Relaxed structures: HfTaV4

Biaxial strain was applied to HfTaV4 in the (11-20) plane. Positive strain is tensile. Indices refer to the conventional cell of the ordered crystal (R-3m). On the cubic axes of the simpler crystal in which Hf and Ta aren't told apart, (11-20) is of the type {110}. The atoms and the rest of the lattice relaxed, so that the only stress is the imposed one.

HfTaV4 (R-3m), -1.5% biaxial strain in the (11-20) plane, relaxed in PBE (GPAW):
{"group": "C2/m", "cell": {"a": 8.675, "b": 5.209, "c": 8.832, "beta": 109.11}, "sites": [["Hf", "4i", 0.1898, 0, 0.5672], ["Ta", "4i", 0.1863, 0.5, 0.0584], ["V", "2a", 0, 0, 0], ["V", "2d", 0, 0.5, 0.5], ["V", "4i", 0.2482, 0, 0.2412], ["V", "8j", 0.005, 0.2531, 0.7602]]}

HfTaV4 (R-3m), -3% biaxial strain in the (11-20) plane, relaxed in PBE (GPAW):
{"group": "C2/m", "cell": {"a": 8.543, "b": 5.315, "c": 8.698, "beta": 109.11}, "sites": [["Hf", "4i", 0.1903, 0, 0.5668], ["Ta", "4i", 0.1862, 0.5, 0.0585], ["V", "2a", 0, 0, 0], ["V", "2d", 0, 0.5, 0.5], ["V", "4i", 0.2477, 0, 0.2425], ["V", "8j", 0.0057, 0.2528, 0.7595]]}

HfTaV4 (R-3m), -4.5% biaxial strain in the (11-20) plane, relaxed in PBE (GPAW):
{"group": "C2/m", "cell": {"a": 8.411, "b": 5.401, "c": 8.563, "beta": 109.11}, "sites": [["Hf", "4i", 0.1902, 0, 0.5664], ["Ta", "4i", 0.1862, 0.5, 0.0589], ["V", "2a", 0, 0, 0], ["V", "2d", 0, 0.5, 0.5], ["V", "4i", 0.2476, 0, 0.2434], ["V", "8j", 0.0056, 0.2525, 0.7587]]}

HfTaV4 (R-3m), -4.5% biaxial strain in the (11-20) plane, other dimensions held, relaxed in PBE (GPAW):
{"group": "C2/m", "cell": {"a": 8.411, "b": 5.085, "c": 8.563, "beta": 109.11}, "sites": [["Hf", "4i", 0.1892, 0, 0.5655], ["Ta", "4i", 0.1866, 0.5, 0.0596], ["V", "2a", 0, 0, 0], ["V", "2d", 0, 0.5, 0.5], ["V", "4i", 0.2484, 0, 0.2437], ["V", "8j", 0.0035, 0.2518, 0.757]]}
